Relaxed structures: Rb2ZrCl6

In Rb2ZrCl6, a fraction x of the Rb atoms was replaced by Cs. Every composition used one cell of 9 atoms with 2 of these sites, and the atoms and the lattice relaxed.

CsRbZrCl6 (F-43m), relaxed in r2SCAN:
{"group": "F-43m", "cell": {"a": 10.37}, "sites": [["Cl", "24f", 0, 0, 0.2388], ["Cs", "4c", 0.25, 0.25, 0.25], ["Rb", "4d", 0.25, 0.25, 0.75], ["Zr", "4a", 0, 0, 0]]}

Cs2ZrCl6 (Fm-3m), relaxed in r2SCAN:
{"group": "Fm-3m", "cell": {"a": 10.509}, "sites": [["Cl", "24e", 0, 0, 0.2358], ["Cs", "8c", 0.25, 0.25, 0.25], ["Zr", "4a", 0, 0, 0]]}
